Al3NP2 (C222)

The starting structure is that of AlP (F-43m), with 1/3 of the P replaced by N in one ordered arrangement.

Method
We optimised the atoms and lattice with plane-wave PBEsol in VASP, keeping the symmetry. We then ran the hybrid PBE0 (VASP) and r2SCAN (VASP) on the result. For comparison we relaxed it with the machine-learned potential MACE-MPA-0.

Computing times, on virtual CPUs of a shared server
Method | k-points | One run
PBEsol (VASP) | 6×6×5 | 2.7 min on 1 CPU
r2SCAN (VASP) | 6×6×5 | 5.9 min on 2 CPUs
PBE0 (VASP) | 3×3×3 | 3.4 min on 4 CPUs
MACE-MPA-0 | n/a | under 1 s on 1 CPU
One run is the wall time to compute the 12-atom cell from scratch, at fixed geometry with those k-points, plus any analysis of its bands, orbitals and charges, which differs between methods.

The PBE0 k-mesh misses a band edge, which was reached by a step of 0.32 eV along the PBEsol bands. The formation energy's elemental references include orthorhombic P.

Structure
The crystal is orthorhombic (C222). Its primitive cell in extended XYZ format, in Å:
12
Lattice="2.5465 0 7.5831 2.5465 0 -7.5831 0 5.108 0" pbc="T T T"
N 2.546 2.554 -2.625
N 2.546 2.554 2.625
Al 3.643 3.71 -1.461
Al 1.273 3.534 -3.792
Al 1.45 3.71 1.461
Al 1.45 1.398 -1.461
Al 1.273 1.574 3.792
Al 3.643 1.398 1.461
P 2.546 0 4.951
P 2.546 0 -4.951
P 2.546 0 0
P 0 2.554 0

Properties
Property | Method and value
Band gap (eV) | PBEsol gives 0.00, PBE0 gives 1.49, r2SCAN gives 0.41
Formation energy (eV/atom) | PBEsol gives −0.690, MACE-MPA-0 gives −0.757
Volume per atom (Å³) | PBEsol gives 16.44, MACE-MPA-0 gives 16.64
Bulk modulus (GPa) | MACE-MPA-0 gives 106

It has no band gap in PBEsol.

Stability
At 0 K, MACE-MPA-0 finds no imaginary vibration in a supercell of 24 atoms.